Relaxed structures: Nb3Au

In Nb3Au, a fraction x of the Au atoms was replaced by Pt. Every composition used one cell of 8 atoms with 2 of these sites, and the atoms and the lattice relaxed.

Nb3Au (Pm-3n), relaxed in r2SCAN+rVV10 (VASP):
{"group": "Pm-3n", "cell": {"a": 5.228}, "sites": [["Au", "2a", 0, 0, 0], ["Nb", "6c", 0, 0.5, 0.25]]}

Nb3Au (Pm-3n), relaxed in PBEsol (SIESTA):
{"group": "Pm-3n", "cell": {"a": 5.185}, "sites": [["Au", "2a", 0, 0, 0], ["Nb", "6c", 0, 0.5, 0.25]]}

Nb6PtAu (Pm-3), relaxed in PBE (VASP):
{"group": "Pm-3", "cell": {"a": 5.207}, "sites": [["Au", "1a", 0, 0, 0], ["Nb", "6f", 0, 0.5, 0.2542], ["Pt", "1b", 0.5, 0.5, 0.5]]}

Nb6PtAu (Pm-3), relaxed in r2SCAN+rVV10 (VASP):
{"group": "Pm-3", "cell": {"a": 5.206}, "sites": [["Au", "1a", 0, 0, 0], ["Nb", "6f", 0, 0.5, 0.2538], ["Pt", "1b", 0.5, 0.5, 0.5]]}

Nb3Pt (Pm-3n), relaxed in PBE (VASP):
{"group": "Pm-3n", "cell": {"a": 5.183}, "sites": [["Nb", "6c", 0, 0.5, 0.25], ["Pt", "2a", 0, 0, 0]]}
